Computed properties of Sr2PdGa3 (P63/mmc)

Sr2PdGa3 was derived from Sr2PdGa3 (P-6m2; itself a constructed crystal) by relaxing it anew from a structure of space group P63/mmc.

How was it computed?
The geometry is from r2SCAN (VASP, 450 eV cutoff) under symmetry constraints. Values from PBEsol (VASP), the machine-learned potential PET-MAD-S 1.6 and BEEF-vdW (VASP) follow a separate relaxation.

Computing times, on virtual CPUs of a shared Intel Xeon server
Method | k-points | One run
r2SCAN (VASP) | 7×7×4 | not given
r2SCAN (GPAW) | 7×7×4 | 2.6 min on 6 CPUs
PBEsol (VASP) | 7×7×4 | not given
BEEF-vdW (VASP) | 7×7×4 | not given
PET-MAD-S 1.6 | n/a | under 1 s on 1 CPU
PBEsol+DMFT (w2dynamics) | 6×6×4 | not given
One run is the wall time to compute the 12-atom cell from scratch, at fixed geometry with those k-points, plus any analysis of its bands, orbitals and charges, which differs between methods. DMFT's k-points and times are for primitive cells, which can have fewer atoms, and one run covers its bands and all the iterations of its loop.

BEEF-vdW is a GGA with nonlocal correlation for dispersion forces, fitted with surface chemistry in mind. The density of states is a broadened average over interpolated bands, and can be 20% or more from the value at the Fermi level itself.

Where are the atoms?
Hexagonal, P63/mmc (No. 194), with a = 5.853 Å, c = 8.882 Å
Ga 6h (0.3102, 0.1551, 1/4)
Sr 4f (1/3, 2/3, 0.052)
Pd 2a (0, 0, 0)

What is known of its stability?
At 0 K, PET-MAD-S 1.6 finds no imaginary vibration in a supercell of 48 atoms. In r2SCAN another structure, of space group P-6m2, lies 57 meV/atom lower.

What does the calculation predict?
Property | r2SCAN | PBEsol | PET-MAD-S 1.6 | BEEF-vdW
Formation energy (eV/atom) | −0.580 | −0.566 | −0.606 | −0.534
Volume per atom (Å³) | 21.96 | 21.21 | 21.85 | 22.80
Bulk modulus (GPa) | n/a | n/a | 52 | n/a
Density of states within 0.4 eV of E_F (states/eV per atom) | 0.42 | 0.45 | n/a | 0.49

It has no band gap in r2SCAN. Dynamical mean-field theory (PBEsol+DMFT in w2dynamics; U = 5.1 eV and J = 0.7 eV on Pd d) describes the paramagnet at 600 K. Such results depend on U and J. The paramagnet is a Fermi liquid. It has a mass enhancement of 1.0 and no large unscreened d moment.